Relaxed structures: CuMnFe4O8

One point defect at a time was put into CuMnFe4O8: O vacancy (next to 3 Fe and 1 Mn); Fe vacancy; Mn-on-Fe antisite. The perfect cell has 28 atoms. Its lattice was held, and the atoms relaxed.

CuMnFe4O8 (F-43m), spin-polarized, relaxed in r2SCAN:
{"group": "F-43m", "cell": {"a": 8.469}, "sites": [["Cu", "4a", 0, 0, 0], ["Fe", "16e", 0.1263, 0.1263, 0.6263], ["Mn", "4c", 0.25, 0.25, 0.25], ["O", "16e", 0.1133, 0.1133, 0.3867], ["O", "16e", 0.1353, 0.1353, 0.8647]]}

CuMnFe4O8 (F-43m), spin-polarized, relaxed in PBEsol (doubtful):
{"group": "F-43m", "cell": {"a": 8.081}, "sites": [["Cu", "4a", 0, 0, 0], ["Fe", "16e", 0.1251, 0.1251, 0.6251], ["Mn", "4c", 0.25, 0.25, 0.25], ["O", "16e", 0.1128, 0.1128, 0.3872], ["O", "16e", 0.1392, 0.1392, 0.8608]]}

A neutral O vacancy (next to 3 Fe and 1 Mn) in CuMnFe4O8 (F-43m), 28-atom cell, spin-polarized, relaxed in r2SCAN:
27
Lattice="0 -4.2345 -4.2345 0 -4.2345 4.2345 -8.4689 0 0" pbc="T T T"
Fe -5.296 -3.177 -3.101
O -3.122 -5.41 -1.153
Fe -1.068 -5.296 -1.073
Fe -7.412 -3.166 -1.069
O -5.376 -3.128 -1.106
Fe -5.296 -1.133 -1.058
O -7.495 -5.197 -0.955
O -0.965 -3.265 -0.969
Cu -4.227 -4.261 0.027
Cu -8.448 -0.005 0.005
O -3.328 -7.487 0.909
O -5.207 -0.927 0.927
O -0.959 -5.187 0.952
O -7.495 -3.279 0.963
O -7.284 -7.331 1.125
Fe -7.396 -5.306 1.072
Fe -1.068 -3.162 1.062
Fe -3.161 -1.073 1.073
O -1.163 -1.141 1.141
O -5.374 -5.398 1.164
O -3.122 -3.082 1.176
Mn -2.142 -6.338 2.104
Mn -6.376 -2.08 2.08
O -7.284 -5.359 3.096
O -1.119 -3.084 3.084
Fe -3.099 -3.167 3.167
O -3.328 -5.144 3.253

A neutral O vacancy (next to 3 Fe and 1 Mn) in CuMnFe4O8 (F-43m), 28-atom cell, spin-polarized, relaxed in PBEsol (doubtful):
27
Lattice="0 -4.0403 -4.0403 0 -4.0403 4.0403 -8.0806 0 0" pbc="T T T"
O -6.971 -2.926 -2.899
O -2.9 -5.138 -1.131
O -5.181 -2.904 -1.137
O -6.971 -1.141 -1.114
Fe -0.984 -5.06 -1.018
Fe -7.044 -3.054 -0.986
O -7.109 -5.004 -0.913
O -0.894 -3.134 -0.907
Cu -4.061 -4.007 -0.033
O -3.194 -7.146 0.846
Fe -5.07 -7.089 0.919
O -0.879 -4.956 0.916
O -5.015 -0.9 0.9
Fe -7.034 -5.05 1.01
O -7.109 -3.127 0.964
Fe -0.984 -3.023 1.02
Fe -3.078 -1.006 1.006
O -5.14 -5.166 1.126
O -2.9 -2.91 1.098
O -1.152 -1.12 1.12
Mn -2.049 -6.055 2.014
Mn -5.828 -2.23 2.23
O -1.134 -2.903 2.903
Fe -5.07 -4.959 3.048
Fe -3.158 -2.997 2.997
O -3.194 -4.887 3.105
Cu -0.033 -4.029 4.029

A neutral Fe vacancy in CuMnFe4O8 (F-43m), 28-atom cell, spin-polarized, relaxed in r2SCAN:
27
Lattice="0 -4.2345 -4.2345 0 -4.2345 4.2345 -8.4689 0 0" pbc="T T T"
Fe -5.234 -3.233 -3.137
Fe -1.137 -5.275 -1.15
Fe -7.411 -3.165 -1.069
O -5.392 -3.11 -1.125
O -3.021 -5.408 -0.953
O -0.994 -3.231 -1.003
Fe -5.234 -1.098 -1.001
O -7.489 -5.207 -0.913
Cu -4.179 -4.255 0.021
Cu -8.459 -0.002 0.002
O -5.475 -0.924 0.924
O -3.306 -7.277 1.006
O -0.894 -5.25 1.015
O -7.489 -3.321 0.973
Fe -1.137 -3.084 1.041
O -7.347 -7.287 1.147
Fe -7.395 -5.316 1.082
O -5.481 -5.385 1.15
O -3.021 -3.281 1.173
O -0.834 -1.196 1.196
Mn -2.176 -6.287 2.052
Mn -6.39 -2.122 2.122
O -3.306 -5.241 3.043
O -7.347 -5.382 3.052
Fe -3.153 -3.109 3.109
O -1.154 -3.091 3.091
O -5.17 -3.266 3.266

A neutral Fe vacancy in CuMnFe4O8 (F-43m), 28-atom cell, spin-polarized, relaxed in PBEsol (doubtful):
27
Lattice="0 -4.0403 -4.0403 0 -4.0403 4.0403 -8.0806 0 0" pbc="T T T"
O -6.977 -2.914 -2.913
O -5.179 -2.905 -1.136
O -6.977 -1.128 -1.127
Fe -1.014 -5.051 -1.007
Fe -7.092 -3.029 -1.011
O -2.816 -5.239 -0.933
O -7.132 -4.951 -0.883
O -0.946 -3.101 -0.939
Cu -3.959 -3.983 -0.058
Cu -0.073 -0.034 0.034
O -5.144 -0.821 0.821
O -3.199 -7.066 0.914
O -0.866 -4.987 0.947
O -7.132 -3.158 0.911
Fe -5.055 -7.047 0.978
Fe -7.036 -5.066 1.026
Fe -1.014 -3.033 1.01
O -5.15 -5.135 1.095
O -2.816 -3.107 1.199
O -0.891 -1.228 1.228
Mn -2.148 -6.046 2.005
Mn -6.042 -1.96 1.96
O -1.109 -2.933 2.933
Fe -5.055 -5.018 3.007
O -3.199 -4.954 3.026
Fe -3.047 -3.023 3.023
O -4.991 -3.081 3.081

A neutral Mn-on-Fe antisite in CuMnFe4O8 (F-43m), 28-atom cell, spin-polarized, relaxed in r2SCAN:
28
Lattice="0 -4.2345 -4.2345 0 -4.2345 4.2345 -8.4689 0 0" pbc="T T T"
O -3.248 -3.363 -3.255
Fe -5.31 -3.162 -3.159
O -7.322 -3.102 -3.094
Mn -2.129 -2.131 -2.103
O -3.116 -5.361 -1.237
Fe -1.064 -5.298 -1.07
Fe -7.397 -3.168 -1.067
O -5.387 -3.089 -1.146
O -7.322 -1.141 -1.133
Fe -5.31 -1.075 -1.072
O -7.515 -5.198 -0.961
O -0.948 -3.277 -0.957
O -3.248 -0.979 -0.871
Cu -4.232 -4.218 -0.016
O -0.989 -5.186 0.952
O -7.515 -3.273 0.963
O -5.094 -0.984 0.984
Fe -7.4 -5.305 1.07
Fe -1.064 -3.165 1.063
O -3.116 -2.998 1.127
Mn -3.17 -1.063 1.063
O -1.248 -1.124 1.124
O -5.354 -5.389 1.155
Mn -6.327 -2.119 2.119
O -1.166 -3.074 3.074
Fe -3.166 -3.16 3.16
O -5.175 -3.293 3.293
Cu -8.468 -4.229 4.229

A neutral Mn-on-Fe antisite in CuMnFe4O8 (F-43m), 28-atom cell, spin-polarized, relaxed in PBEsol (doubtful):
28
Lattice="0 -4.0403 -4.0403 0 -4.0403 4.0403 -8.0806 0 0" pbc="T T T"
O -3.125 -3.14 -3.123
O -2.919 -5.16 -1.106
O -5.171 -2.908 -1.132
Fe -1.007 -5.049 -1.007
Fe -7.073 -3.028 -1.012
O -7.17 -4.951 -0.911
O -0.909 -3.129 -0.911
O -3.125 -0.917 -0.901
Cu -4.067 -4.035 -0.005
O -0.906 -4.949 0.909
O -7.17 -3.129 0.91
O -4.945 -0.918 0.918
Fe -5.057 -7.065 1.006
Fe -7.068 -5.049 1.009
Fe -1.007 -3.033 1.009
Mn -3.015 -1.029 1.029
O -6.958 -6.951 1.124
O -5.172 -5.162 1.122
O -2.919 -2.934 1.12
O -1.106 -1.121 1.121
Mn -2.012 -6.056 2.016
Mn -6.069 -2.023 2.023
O -6.958 -5.164 2.911
O -1.126 -2.914 2.914
Fe -5.057 -5.046 3.024
Fe -3.032 -3.03 3.03
O -4.953 -3.129 3.129
Cu -8.072 -4.028 4.028
